Relaxed structures: ScNiZn4

In ScNiZn4, one Sc atom in 4 was replaced by Mn, La or Hf. All runs used one cell of 24 atoms, in which the atoms and the lattice relaxed.

ScNiZn4 (Pmma), relaxed in r2SCAN+rVV10:
{"group": "Pmma", "cell": {"a": 7.008, "b": 3.94, "c": 6.435}, "sites": [["Ni", "2e", 0.25, 0, 0.7707], ["Sc", "2e", 0.25, 0, 0.3872], ["Zn", "2a", 0, 0, 0], ["Zn", "2f", 0.25, 0.5, 0.0472], ["Zn", "4j", 0.0562, 0.5, 0.6882]]}

Mn substituting for Sc in ScNiZn4 (Pmma), 1 in 4, spin-polarized, relaxed in r2SCAN:
{"group": "Fmm2", "cell": {"a": 7.452, "b": 14.844, "c": 12.863}, "sites": [["Mn", "4a", 0, 0, 0.6848], ["Ni", "4a", 0, 0, 0.4914], ["Ni", "4a", 0, 0, 0.9833], ["Ni", "8c", 0, 0.2457, 0.2664], ["Sc", "4a", 0, 0, 0.1781], ["Sc", "8c", 0, 0.2483, 0.0712], ["Zn", "8b", 0.25, 0.25, 0.3998], ["Zn", "8c", 0, 0.1212, 0.3756], ["Zn", "8c", 0, 0.1254, 0.872], ["Zn", "8d", 0.2461, 0, 0.8481], ["Zn", "16e", 0.2429, 0.1498, 0.7186], ["Zn", "16e", 0.2493, 0.0986, 0.5305]]}

Mn substituting for Sc in ScNiZn4 (Pmma), 1 in 4, spin-polarized, relaxed in PBEsol:
{"group": "Fmm2", "cell": {"a": 7.359, "b": 14.767, "c": 12.801}, "sites": [["Mn", "4a", 0, 0, 0.9381], ["Ni", "4a", 0, 0, 0.2324], ["Ni", "4a", 0, 0, 0.7457], ["Ni", "8c", 0, 0.2439, 0.5156], ["Sc", "4a", 0, 0, 0.4266], ["Sc", "8c", 0, 0.2486, 0.3212], ["Zn", "8b", 0.25, 0.25, 0.1502], ["Zn", "8c", 0, 0.1201, 0.6264], ["Zn", "8c", 0, 0.1261, 0.1215], ["Zn", "8d", 0.246, 0, 0.0967], ["Zn", "16e", 0.2394, 0.1475, 0.968], ["Zn", "16e", 0.2498, 0.0999, 0.2804]]}

Mn substituting for Sc in ScNiZn4 (Pmma), 1 in 4, spin-polarized, relaxed in r2SCAN+rVV10:
{"group": "Fmm2", "cell": {"a": 7.416, "b": 14.771, "c": 12.822}, "sites": [["Mn", "4a", 0, 0, 0.6855], ["Ni", "4a", 0, 0, 0.4924], ["Ni", "4a", 0, 0, 0.9832], ["Ni", "8c", 0, 0.2454, 0.2661], ["Sc", "4a", 0, 0, 0.178], ["Sc", "8c", 0, 0.2484, 0.071], ["Zn", "8b", 0.25, 0.25, 0.3997], ["Zn", "8c", 0, 0.121, 0.3758], ["Zn", "8c", 0, 0.1256, 0.872], ["Zn", "8d", 0.2463, 0, 0.8481], ["Zn", "16e", 0.2425, 0.1493, 0.7185], ["Zn", "16e", 0.2495, 0.099, 0.5304]]}

La substituting for Sc in ScNiZn4 (Pmma), 1 in 4, relaxed in r2SCAN:
{"group": "Fmm2", "cell": {"a": 7.962, "b": 14.465, "c": 13.01}, "sites": [["La", "4a", 0, 0, 0.6782], ["Ni", "4a", 0, 0, 0.4813], ["Ni", "4a", 0, 0, 0.9879], ["Ni", "8c", 0, 0.2446, 0.7624], ["Sc", "4a", 0, 0, 0.1803], ["Sc", "8c", 0, 0.2486, 0.5695], ["Zn", "8b", 0.25, 0.25, 0.398], ["Zn", "8c", 0, 0.1276, 0.8819], ["Zn", "8c", 0, 0.129, 0.3749], ["Zn", "8d", 0.2425, 0, 0.3561], ["Zn", "16e", 0.2398, 0.1572, 0.2191], ["Zn", "16e", 0.2427, 0.0995, 0.0276]]}

La substituting for Sc in ScNiZn4 (Pmma), 1 in 4, relaxed in PBEsol:
{"group": "Fmm2", "cell": {"a": 7.875, "b": 14.399, "c": 12.962}, "sites": [["La", "4a", 0, 0, 0.6782], ["Ni", "4a", 0, 0, 0.4822], ["Ni", "4a", 0, 0, 0.9893], ["Ni", "8c", 0, 0.2443, 0.762], ["Sc", "4a", 0, 0, 0.1805], ["Sc", "8c", 0, 0.2489, 0.5696], ["Zn", "8b", 0.25, 0.25, 0.3985], ["Zn", "8c", 0, 0.1268, 0.8814], ["Zn", "8c", 0, 0.129, 0.3747], ["Zn", "8d", 0.2428, 0, 0.3552], ["Zn", "16e", 0.2397, 0.1563, 0.2188], ["Zn", "16e", 0.2436, 0.1002, 0.028]]}

La substituting for Sc in ScNiZn4 (Pmma), 1 in 4, relaxed in r2SCAN+rVV10:
{"group": "Fmm2", "cell": {"a": 7.938, "b": 14.359, "c": 12.971}, "sites": [["La", "4a", 0, 0, 0.6781], ["Ni", "4a", 0, 0, 0.4819], ["Ni", "4a", 0, 0, 0.9889], ["Ni", "8c", 0, 0.2445, 0.7621], ["Sc", "4a", 0, 0, 0.1809], ["Sc", "8c", 0, 0.2488, 0.5692], ["Zn", "8b", 0.25, 0.25, 0.3978], ["Zn", "8c", 0, 0.1272, 0.8818], ["Zn", "8c", 0, 0.129, 0.3748], ["Zn", "8d", 0.2427, 0, 0.356], ["Zn", "16e", 0.2397, 0.1569, 0.2191], ["Zn", "16e", 0.243, 0.0997, 0.0276]]}

Hf substituting for Sc in ScNiZn4 (Pmma), 1 in 4, relaxed in r2SCAN:
{"group": "Fmm2", "cell": {"a": 7.995, "b": 13.727, "c": 13.014}, "sites": [["Hf", "4a", 0, 0, 0.6832], ["Ni", "4a", 0, 0, 0.4922], ["Ni", "4a", 0, 0, 0.9924], ["Ni", "8c", 0, 0.2495, 0.2575], ["Sc", "4a", 0, 0, 0.1821], ["Sc", "8c", 0, 0.2493, 0.5676], ["Zn", "8b", 0.25, 0.25, 0.398], ["Zn", "8c", 0, 0.1247, 0.374], ["Zn", "8c", 0, 0.1253, 0.8754], ["Zn", "8d", 0.2488, 0, 0.8518], ["Zn", "16e", 0.2482, 0.1527, 0.7183], ["Zn", "16e", 0.2497, 0.0965, 0.532]]}

Hf substituting for Sc in ScNiZn4 (Pmma), 1 in 4, relaxed in PBEsol:
{"group": "Fmm2", "cell": {"a": 7.928, "b": 13.691, "c": 12.956}, "sites": [["Hf", "4a", 0, 0, 0.6832], ["Ni", "4a", 0, 0, 0.4919], ["Ni", "4a", 0, 0, 0.993], ["Ni", "8c", 0, 0.2498, 0.257], ["Sc", "4a", 0, 0, 0.1824], ["Sc", "8c", 0, 0.2495, 0.5676], ["Zn", "8b", 0.25, 0.25, 0.3987], ["Zn", "8c", 0, 0.1249, 0.3739], ["Zn", "8c", 0, 0.1253, 0.8755], ["Zn", "8d", 0.249, 0, 0.8513], ["Zn", "16e", 0.2486, 0.1521, 0.7182], ["Zn", "16e", 0.2495, 0.0971, 0.5322]]}

Hf substituting for Sc in ScNiZn4 (Pmma), 1 in 4, relaxed in r2SCAN+rVV10:
{"group": "Fmm2", "cell": {"a": 7.964, "b": 13.637, "c": 12.984}, "sites": [["Hf", "4a", 0, 0, 0.6833], ["Ni", "4a", 0, 0, 0.4921], ["Ni", "4a", 0, 0, 0.9929], ["Ni", "8c", 0, 0.2497, 0.2571], ["Sc", "4a", 0, 0, 0.1825], ["Sc", "8c", 0, 0.2494, 0.5674], ["Zn", "8b", 0.25, 0.25, 0.398], ["Zn", "8c", 0, 0.1248, 0.374], ["Zn", "8c", 0, 0.1253, 0.8755], ["Zn", "8d", 0.2488, 0, 0.8519], ["Zn", "16e", 0.2484, 0.1524, 0.7183], ["Zn", "16e", 0.2496, 0.0967, 0.532]]}

Hf substituting for Sc in ScNiZn4 (Pmma), 1 in 4, relaxed in HSE06:
{"group": "Fmm2", "cell": {"a": 8.05, "b": 14.049, "c": 13.034}, "sites": [["Hf", "4a", 0, 0, 0.6803], ["Ni", "4a", 0, 0, 0.4901], ["Ni", "4a", 0, 0, 0.9909], ["Ni", "8c", 0, 0.2493, 0.2589], ["Sc", "4a", 0, 0, 0.1794], ["Sc", "8c", 0, 0.2493, 0.5705], ["Zn", "8b", 0.25, 0.25, 0.3988], ["Zn", "8c", 0, 0.1248, 0.374], ["Zn", "8c", 0, 0.1255, 0.8755], ["Zn", "8d", 0.2485, 0, 0.851], ["Zn", "16e", 0.2476, 0.1529, 0.7189], ["Zn", "16e", 0.2493, 0.0961, 0.5315]]}
